Relaxed structures: Ti5Nb

One point defect at a time was put into Ti5Nb: Ti-on-Nb antisite; Nb-on-Ti antisite (14-fold site); Nb-on-Ti antisite (11-fold site). The perfect cell has 36 atoms. Its lattice was held, and the atoms relaxed.

Ti5Nb (P6/mmm), relaxed in PBE:
{"group": "P6/mmm", "cell": {"a": 4.628, "c": 5.622}, "sites": [["Nb", "1a", 0, 0, 0], ["Ti", "1b", 0, 0, 0.5], ["Ti", "4h", "1/3", "2/3", 0.2473]]}

A neutral Ti-on-Nb antisite in Ti5Nb (P6/mmm), 36-atom cell, relaxed in r2SCAN:
{"group": "P6/mmm", "cell": {"a": 7.992, "c": 11.235}, "sites": [["Nb", "1b", 0, 0, 0.5], ["Nb", "2c", "1/3", "2/3", 0], ["Nb", "2d", "1/3", "2/3", 0.5], ["Ti", "1a", 0, 0, 0], ["Ti", "2e", 0, 0, 0.2489], ["Ti", "4h", "1/3", "2/3", 0.2505], ["Ti", "12n", 0, 0.3331, 0.3764], ["Ti", "12n", 0, 0.3335, 0.1242]]}

A neutral Ti-on-Nb antisite in Ti5Nb (P6/mmm), 36-atom cell, relaxed in PBE:
{"group": "P6/mmm", "cell": {"a": 8.016, "c": 11.245}, "sites": [["Nb", "1b", 0, 0, 0.5], ["Nb", "2c", "1/3", "2/3", 0], ["Nb", "2d", "1/3", "2/3", 0.5], ["Ti", "1a", 0, 0, 0], ["Ti", "2e", 0, 0, 0.249], ["Ti", "4h", "1/3", "2/3", 0.2504], ["Ti", "12n", 0, 0.3331, 0.3764], ["Ti", "12n", 0, 0.3335, 0.1243]]}

A neutral Nb-on-Ti antisite (14-fold site) in Ti5Nb (P6/mmm), 36-atom cell, relaxed in r2SCAN:
{"group": "P6/mmm", "cell": {"a": 7.992, "c": 11.235}, "sites": [["Nb", "1a", 0, 0, 0], ["Nb", "2e", 0, 0, 0.2505], ["Nb", "4h", "1/3", "2/3", 0.2496], ["Ti", "1b", 0, 0, 0.5], ["Ti", "2c", "1/3", "2/3", 0], ["Ti", "2d", "1/3", "2/3", 0.5], ["Ti", "12n", 0, 0.3334, 0.3736], ["Ti", "12n", 0, 0.3341, 0.1264]]}

A neutral Nb-on-Ti antisite (14-fold site) in Ti5Nb (P6/mmm), 36-atom cell, relaxed in PBE:
{"group": "P6/mmm", "cell": {"a": 8.016, "c": 11.245}, "sites": [["Nb", "1a", 0, 0, 0], ["Nb", "2e", 0, 0, 0.2506], ["Nb", "4h", "1/3", "2/3", 0.2495], ["Ti", "1b", 0, 0, 0.5], ["Ti", "2c", "1/3", "2/3", 0], ["Ti", "2d", "1/3", "2/3", 0.5], ["Ti", "12n", 0, 0.3334, 0.3736], ["Ti", "12n", 0, 0.3339, 0.1263]]}

A neutral Nb-on-Ti antisite (11-fold site) in Ti5Nb (P6/mmm), 36-atom cell, relaxed in r2SCAN:
{"group": "P31m", "cell": {"a": 7.992, "c": 11.235}, "sites": [["Nb", "1a", 0, 0, 0.1183], ["Nb", "3c", 0, 0.6648, 0.0001], ["Nb", "3c", 0, 0.6669, 0.4998], ["Ti", "1a", 0, 0, 0.3728], ["Ti", "1a", 0, 0, 0.6218], ["Ti", "1a", 0, 0, 0.8741], ["Ti", "2b", "1/3", "2/3", 0.1232], ["Ti", "2b", "1/3", "2/3", 0.3766], ["Ti", "2b", "1/3", "2/3", 0.6236], ["Ti", "2b", "1/3", "2/3", 0.8759], ["Ti", "3c", 0, 0.3331, 0.377], ["Ti", "3c", 0, 0.3332, 0.6243], ["Ti", "3c", 0, 0.3337, 0.8776], ["Ti", "3c", 0, 0.3356, 0.1247], ["Ti", "3c", 0, 0.6627, 0.2511], ["Ti", "3c", 0, 0.6664, 0.7501]]}

A neutral Nb-on-Ti antisite (11-fold site) in Ti5Nb (P6/mmm), 36-atom cell, relaxed in PBE:
{"group": "P31m", "cell": {"a": 8.016, "c": 11.245}, "sites": [["Nb", "1a", 0, 0, 0.1165], ["Nb", "3c", 0, 0.6653, 0.0002], ["Nb", "3c", 0, 0.667, 0.4999], ["Ti", "1a", 0, 0, 0.3713], ["Ti", "1a", 0, 0, 0.6206], ["Ti", "1a", 0, 0, 0.8724], ["Ti", "2b", "1/3", "2/3", 0.1228], ["Ti", "2b", "1/3", "2/3", 0.3762], ["Ti", "2b", "1/3", "2/3", 0.6232], ["Ti", "2b", "1/3", "2/3", 0.8755], ["Ti", "3c", 0, 0.3331, 0.3778], ["Ti", "3c", 0, 0.3331, 0.6249], ["Ti", "3c", 0, 0.3332, 0.8783], ["Ti", "3c", 0, 0.3356, 0.1255], ["Ti", "3c", 0, 0.6626, 0.2512], ["Ti", "3c", 0, 0.6663, 0.7502]]}
